Computed properties of CaAl2HfO6 (R32)

CaAl2HfO6 was modelled from BaAl2HfO6 (R32; itself made from LaAlO3 by substitution) by replacing Ba by Ca.

GPAW relaxed the cell in PBE, with GPAW's PBE PAW data sets, plane waves to 800 eV, Gaussian smearing of 0.02 eV. That geometry also served for PBEsol (VASP). A copy was also relaxed with the machine-learned potential MACE-MPA-0+D3(BJ).

Computing times, on virtual CPUs of a shared server
Method | k-points | One run
PBE (GPAW) | 6×6×6 | 4.7 min on 4 CPUs
PBEsol (VASP) | 6×6×6 | not given
MACE-MPA-0+D3(BJ) | n/a | under 1 s on 1 CPU
One run is the wall time to compute the 10-atom cell from scratch, at fixed geometry with those k-points, plus any analysis of its bands, orbitals and charges, which differs between methods.

A machine-learned potential finds that this structure, once disturbed, distorts and gains at least 55 meV per atom.

Property | Method and value
Band gap (eV) | PBE gives 3.81, PBEsol gives 3.73
Formation energy (eV/atom) | PBE gives −2.995, MACE-MPA-0+D3(BJ) gives −3.319
Volume per atom (Å³) | PBE gives 10.14, MACE-MPA-0+D3(BJ) gives 9.85
Harmonic-mean electron mass (m_e) | PBEsol gives 0.679
Harmonic-mean hole mass (m_e) | PBEsol gives 0.90

In PBE the gap is direct; the valence edge is mainly O p; the conduction edge is mainly Hf d.

At 0 K, MACE-MPA-0+D3(BJ) finds it unstable, with imaginary vibration at the zone centre (down to 211i cm⁻¹).

The crystal is trigonal (R32). Its primitive cell in POSCAR format:
CaAl2HfO6
1.0
2.6308 1.5189 4.2286
-2.6308 1.5189 4.2286
0 -3.0378 4.2286
O Al Ca Hf
6 2 1 1
Direct
0.6098 0 0.3902
0 0.3902 0.6098
0.3902 0.6098 0
0.9271 0.5 0.0729
0.0729 0.9271 0.5
0.5 0.0729 0.9271
0.7524 0.7524 0.7524
0.2476 0.2476 0.2476
0.5 0.5 0.5
0 0 0

Ca has 3 O at 2.25 Å; Hf has 3 O at 2.05 Å; Al has 6 O at 1.87 to 1.96 Å.